Relaxed structures: ZnSnO3

One point defect at a time was put into ZnSnO3: Sn interstitial; Cu interstitial; F interstitial. The perfect cell has 40 atoms. Its lattice was held, and the atoms relaxed.

ZnSnO3 (R32), relaxed in r2SCAN+D3(BJ)-ATM:
{"group": "R32", "cell": {"a": 5.254, "c": 14.182}, "sites": [["O", "9d", 0, 0.3091, 0], ["O", "9e", 0, 0.7062, 0.5], ["Sn", "6c", 0, 0, 0.3965], ["Zn", "6c", 0, 0, 0.1121]]}

A neutral Sn interstitial in ZnSnO3 (R32), 40-atom cell, relaxed in r2SCAN:
41
Lattice="0 -6.078 -4.7386 -5.2637 3.039 -4.7386 5.2637 3.039 -4.7386" pbc="T T T"
Zn -0.106 -0.071 -13.576
Sn 2.59 -1.439 -11.773
Sn -0.069 2.916 -11.795
O -0.888 -1.605 -11.023
O 1.582 0.062 -10.898
O -1.063 1.413 -10.932
Sn -0.19 -0.092 -9.972
Zn -0.137 -3.072 -9.381
Zn -2.655 1.547 -9.399
Sn 2.554 1.427 -9.278
O -2.014 -3.201 -8.586
O 0.622 -1.416 -8.565
O -1.75 -0.049 -8.594
O -1.941 3.224 -8.572
O 3.27 -3.243 -8.546
O -4.506 -1.411 -8.509
O 3.736 -0.244 -8.504
O 0.457 1.254 -8.513
O 1.05 4.473 -8.529
Zn -2.69 -1.554 -7.801
Zn 2.455 -1.569 -7.703
Zn -0.094 2.992 -7.71
Sn -0.237 -0.09 -7.062
O -1.292 -2.105 -6.334
O -3.483 -0.037 -6.262
O 1.616 3.018 -6.256
O 1.729 -3.009 -6.24
O 2.017 -0.147 -6.236
O -1.027 1.918 -6.208
O 4.483 1.471 -6.075
O -3.737 3.111 -6.147
O -1.006 -4.826 -5.937
Sn -0.019 -3.207 -5.289
Sn 2.611 1.528 -5.342
Sn -2.745 1.582 -5.289
Zn 0.053 -0.046 -4.7
O 0.673 -1.75 -3.885
O 1.003 1.483 -3.896
O -1.644 0.384 -3.691
Sn 2.568 1.465 -2.397
Zn -0.156 -0.046 -2.338

A neutral Sn interstitial in ZnSnO3 (R32), 40-atom cell, relaxed in PBEsol:
41
Lattice="0 -6.0848 -4.7355 -5.2696 3.0424 -4.7355 5.2696 3.0424 -4.7355" pbc="T T T"
Zn -0.114 -0.073 -13.583
Sn 2.519 -1.506 -11.757
Sn -0.059 2.924 -11.76
O -0.904 -1.63 -10.978
O 1.598 0.07 -10.858
O -1.091 1.403 -10.936
Sn -0.199 -0.091 -9.958
Sn 2.549 1.424 -9.437
O -1.966 3.227 -8.558
O -1.938 -3.313 -8.535
O 3.262 -3.216 -8.541
O -4.522 -1.411 -8.503
O 0.619 -1.41 -8.547
O 3.68 -0.087 -8.524
O -1.702 0.014 -8.536
O 0.654 1.307 -8.547
O 1.026 4.481 -8.511
Zn -2.639 -1.583 -7.936
Zn -0.131 3.004 -7.751
Zn 2.472 -1.544 -7.743
Sn -0.138 -0.044 -7.014
O -1.349 -2.013 -6.273
O 2.075 -0.143 -6.285
O -1.026 1.926 -6.261
O 1.748 -2.948 -6.231
O 1.525 2.993 -6.207
O -3.458 -0.162 -6.135
O -3.748 3.177 -6.063
O -1.035 -4.804 -5.975
O 4.528 1.489 -5.993
Sn -0.016 -3.191 -5.304
Sn 2.613 1.522 -5.337
Sn -2.749 1.593 -5.32
Zn 2.596 -1.488 -4.696
Zn -0.091 3.009 -4.694
Zn 0.027 -0.067 -4.628
O 0.715 -1.759 -3.858
O 0.968 1.473 -3.866
O -1.826 0.087 -3.752
Sn 2.558 1.498 -2.383
Zn -0.146 -0.055 -2.296

A neutral Sn interstitial in ZnSnO3 (R32), 40-atom cell, relaxed in r2SCAN+D3(BJ)-ATM:
41
Lattice="0 -6.0664 -4.7274 -5.2536 3.0332 -4.7274 5.2536 3.0332 -4.7274" pbc="T T T"
Zn -0.105 -0.073 -13.563
Sn -0.071 2.911 -11.764
Sn 2.589 -1.428 -11.741
O -0.883 -1.608 -10.997
O 1.58 0.071 -10.87
O -1.068 1.411 -10.904
Sn -0.19 -0.093 -9.951
Zn -0.139 -3.066 -9.361
Zn -2.652 1.544 -9.377
Sn 2.55 1.425 -9.248
O -2.011 -3.189 -8.572
O -1.747 -0.05 -8.574
O -1.938 3.216 -8.554
O 3.263 -3.238 -8.524
O -4.5 -1.41 -8.487
O 0.624 -1.415 -8.546
O 3.724 -0.243 -8.484
O 0.461 1.25 -8.493
O 1.049 4.464 -8.507
Zn -2.689 -1.548 -7.779
Zn 2.451 -1.569 -7.686
Zn -0.091 2.987 -7.694
Sn -0.236 -0.097 -7.046
O -1.286 -2.113 -6.33
O -3.475 -0.039 -6.253
O 1.73 -3.001 -6.22
O 2.009 -0.142 -6.229
O -1.024 1.91 -6.201
O 1.61 3.019 -6.239
O 4.477 1.472 -6.053
O -3.731 3.105 -6.126
O -1.004 -4.822 -5.912
Sn -0.016 -3.201 -5.274
Sn 2.603 1.529 -5.33
Sn -2.738 1.573 -5.277
Zn 0.048 -0.047 -4.69
O 0.672 -1.746 -3.87
O 0.998 1.48 -3.883
O -1.638 0.394 -3.676
Sn 2.564 1.459 -2.389
Zn -0.153 -0.045 -2.337

A neutral Cu interstitial in ZnSnO3 (R32), 40-atom cell, relaxed in r2SCAN:
{"group": "R3", "cell": {"a": 10.527, "c": 14.216}, "sites": [["Cu", "3a", 0, 0, 0.6188], ["O", "9b", 0.001, 0.3472, 0.4034], ["O", "9b", 0.0031, 0.1484, 0.9061], ["O", "9b", 0.0103, 0.8332, 0.7376], ["O", "9b", 0.0172, 0.1869, 0.2349], ["O", "9b", 0.0224, 0.687, 0.2356], ["O", "9b", 0.1607, 0.4768, 0.236], ["O", "9b", 0.1643, 0.157, 0.396], ["O", "9b", 0.1687, 0.6823, 0.7384], ["Sn", "3a", 0, 0, 0.0095], ["Sn", "3a", 0, 0, 0.8059], ["Sn", "9b", 0.0002, 0.4987, 0.0061], ["Sn", "9b", 0.0031, 0.5004, 0.799], ["Zn", "3a", 0, 0, 0.2614], ["Zn", "3a", 0, 0, 0.4625], ["Zn", "9b", 0.0026, 0.5036, 0.514], ["Zn", "9b", 0.1676, 0.8305, 0.6249]]}

A neutral Cu interstitial in ZnSnO3 (R32), 40-atom cell, relaxed in PBEsol:
{"group": "R3", "cell": {"a": 10.539, "c": 14.207}, "sites": [["Cu", "3a", 0, 0, 0.6185], ["O", "9b", 0.0012, 0.3487, 0.4037], ["O", "9b", 0.0029, 0.1488, 0.9061], ["O", "9b", 0.0122, 0.8332, 0.7376], ["O", "9b", 0.0167, 0.1867, 0.235], ["O", "9b", 0.022, 0.6864, 0.2355], ["O", "9b", 0.1613, 0.478, 0.2363], ["O", "9b", 0.1639, 0.1557, 0.3949], ["O", "9b", 0.1687, 0.6839, 0.7384], ["Sn", "3a", 0, 0, 0.0098], ["Sn", "3a", 0, 0, 0.8055], ["Sn", "9b", 0.0033, 0.5005, 0.7988], ["Sn", "9b", 0.1654, 0.3336, 0.3398], ["Zn", "3a", 0, 0, 0.261], ["Zn", "3a", 0, 0, 0.4617], ["Zn", "9b", 0.0027, 0.5037, 0.5146], ["Zn", "9b", 0.1675, 0.8305, 0.625]]}

A neutral Cu interstitial in ZnSnO3 (R32), 40-atom cell, relaxed in r2SCAN+D3(BJ)-ATM:
{"group": "R3", "cell": {"a": 10.507, "c": 14.182}, "sites": [["Cu", "3a", 0, 0, 0.6213], ["O", "9b", 0.0011, 0.3477, 0.4031], ["O", "9b", 0.0035, 0.1488, 0.9063], ["O", "9b", 0.0102, 0.8329, 0.7378], ["O", "9b", 0.0173, 0.1869, 0.2347], ["O", "9b", 0.0225, 0.6867, 0.2354], ["O", "9b", 0.1611, 0.4775, 0.2354], ["O", "9b", 0.1633, 0.1559, 0.3955], ["O", "9b", 0.1684, 0.6826, 0.7382], ["Sn", "3a", 0, 0, 0.0099], ["Sn", "3a", 0, 0, 0.8063], ["Sn", "9b", 0.0003, 0.4988, 0.0058], ["Sn", "9b", 0.0029, 0.5003, 0.7986], ["Zn", "3a", 0, 0, 0.264], ["Zn", "3a", 0, 0, 0.4649], ["Zn", "9b", 0.0023, 0.5035, 0.5139], ["Zn", "9b", 0.1677, 0.8306, 0.6248]]}

A neutral F interstitial in ZnSnO3 (R32), 40-atom cell, spin-polarized, relaxed in r2SCAN:
{"group": "R3", "cell": {"a": 10.527, "c": 14.216}, "sites": [["F", "3a", 0, 0, 0.6509], ["O", "9b", 0.003, 0.1478, 0.9001], ["O", "9b", 0.005, 0.8144, 0.7484], ["O", "9b", 0.0163, 0.3341, 0.7297], ["O", "9b", 0.0165, 0.1824, 0.2326], ["O", "9b", 0.0254, 0.6891, 0.2356], ["O", "9b", 0.1522, 0.4688, 0.227], ["O", "9b", 0.1542, 0.1522, 0.3994], ["O", "9b", 0.1675, 0.6779, 0.7327], ["Sn", "3a", 0, 0, 0.0019], ["Sn", "3a", 0, 0, 0.7931], ["Sn", "9b", 0.0025, 0.4994, 0.7947], ["Sn", "9b", 0.166, 0.3335, 0.3371], ["Zn", "3a", 0, 0, 0.2896], ["Zn", "3a", 0, 0, 0.5078], ["Zn", "9b", 0.0001, 0.5037, 0.5129], ["Zn", "9b", 0.1682, 0.337, 0.6203]]}

A neutral F interstitial in ZnSnO3 (R32), 40-atom cell, spin-polarized, relaxed in PBEsol:
{"group": "R3", "cell": {"a": 10.539, "c": 14.207}, "sites": [["F", "3a", 0, 0, 0.6509], ["O", "9b", 0.0029, 0.1483, 0.9003], ["O", "9b", 0.0068, 0.8148, 0.7483], ["O", "9b", 0.0162, 0.1823, 0.2325], ["O", "9b", 0.0178, 0.3338, 0.7297], ["O", "9b", 0.0248, 0.6883, 0.2355], ["O", "9b", 0.1527, 0.4698, 0.2269], ["O", "9b", 0.1529, 0.151, 0.3991], ["O", "9b", 0.1675, 0.6795, 0.7329], ["Sn", "3a", 0, 0, 0.0025], ["Sn", "3a", 0, 0, 0.7934], ["Sn", "9b", 0.0024, 0.4993, 0.7943], ["Sn", "9b", 0.1662, 0.3339, 0.3372], ["Zn", "3a", 0, 0, 0.2889], ["Zn", "3a", 0, 0, 0.5069], ["Zn", "9b", 0.1633, 0.8298, 0.8468], ["Zn", "9b", 0.168, 0.3367, 0.6204]]}

A neutral F interstitial in ZnSnO3 (R32), 40-atom cell, spin-polarized, relaxed in r2SCAN+D3(BJ)-ATM:
{"group": "R3", "cell": {"a": 10.507, "c": 14.182}, "sites": [["F", "3a", 0, 0, 0.6509], ["O", "9b", 0.0029, 0.1479, 0.9001], ["O", "9b", 0.0053, 0.8144, 0.7484], ["O", "9b", 0.0164, 0.1823, 0.2326], ["O", "9b", 0.0166, 0.3342, 0.7297], ["O", "9b", 0.0253, 0.6891, 0.2356], ["O", "9b", 0.1521, 0.4689, 0.2269], ["O", "9b", 0.154, 0.1521, 0.3993], ["O", "9b", 0.1676, 0.6781, 0.7328], ["Sn", "3a", 0, 0, 0.0019], ["Sn", "3a", 0, 0, 0.7931], ["Sn", "9b", 0.0025, 0.4995, 0.7946], ["Sn", "9b", 0.1659, 0.3336, 0.3371], ["Zn", "3a", 0, 0, 0.2898], ["Zn", "3a", 0, 0, 0.5077], ["Zn", "9b", 0, 0.5035, 0.5129], ["Zn", "9b", 0.1683, 0.3368, 0.6205]]}
